RbSnH (Ama2)

This crystal was built from KSnH (Ama2) by replacing K by Rb.

We optimised the atoms and lattice with plane-wave PBEsol in our DFT code, keeping the symmetry. For comparison we relaxed it with the hybrid HSE06 (our DFT code), the machine-learned potential PET-OMAD-S and r2SCAN (our DFT code).

Computing times, on virtual CPUs of a shared AMD EPYC server
Method | k-points | One run
PBEsol (our DFT code) | 8×8×8 | 65 s on 1 CPU
r2SCAN (our DFT code) | 8×8×8 | 51 s on 1 CPU
HSE06 (our DFT code) | 8×8×8 | 62 s on 8 CPUs
RPA@r2SCAN (VASP) | n/a | not given
PET-OMAD-S | n/a | under 1 s on 1 CPU
One run is the wall time to compute the 6-atom cell from scratch, at fixed geometry with those k-points, plus any analysis of its bands, orbitals and charges, which differs between methods. The RPA's time for a cell covers about twenty starts of its program, on the primitive cell and several k-meshes, which count as one run.

Property | PBEsol | HSE06 | PET-OMAD-S | r2SCAN
Band gap (eV) | 0.51 | 1.03 | n/a | 0.78
Formation energy (eV/atom) | −0.204 | −0.185 | −0.219 | −0.250
Volume per atom (Å³) | 29.46 | 31.19 | 29.31 | 30.79
Bulk modulus (GPa) | 15 | n/a | 13 | 15
Harmonic-mean electron mass (m_e) | n/a | 0.182 | n/a | n/a
Harmonic-mean hole mass (m_e) | n/a | 0.66 | n/a | 0.71
Shear modulus (GPa) | 8 | n/a | 8 | 8
Debye temperature from elasticity (K) | 153 | n/a | 153 | 155
Highest TO phonon at Γ (cm⁻¹) | 1504 | 1558 | 1471 | 1553

In PBEsol the gap is direct; the valence edge is mainly Sn p. The cohesive energies that follow leave out zero-point motion and spin-orbit coupling. Auxiliary-field quantum Monte Carlo (AFQMC, in our DFT code with VASP) gives a cohesive energy of 2.43 ± 0.05 eV/atom at the PBEsol geometry, while PBEsol gives 2.43, r2SCAN gives 2.34, Hartree-Fock gives 1.41 and the RPA on Hartree-Fock's orbitals gives 2.18.

At 0 K, PBEsol finds no imaginary vibration at the zone centre, though HSE06 finds a vibration that is very soft or unstable. The RPA's numerical error is about 5 meV per atom in a crystal with a clear gap and 15 in one without, or at times three times that, so it doesn't resolve smaller differences. In RPA@r2SCAN (VASP), at the PBEsol geometry and so with some strain energy, this crystal's formation energy from the elements is −0.221 eV/atom.

The crystal is orthorhombic (Ama2). Its primitive cell in POSCAR format:
RbSnH
1.0
0 4.7224 0
6.7387 0 -2.7773
-6.7387 0 -2.7773
H Rb Sn
2 2 2
Direct
0.75 0.7372 0.8898
0.25 0.8898 0.7372
0.75 0.144 0.8595
0.25 0.8595 0.144
0.75 0.4197 0.557
0.25 0.557 0.4197

Rb has 3 H at 2.73 to 3.13 Å.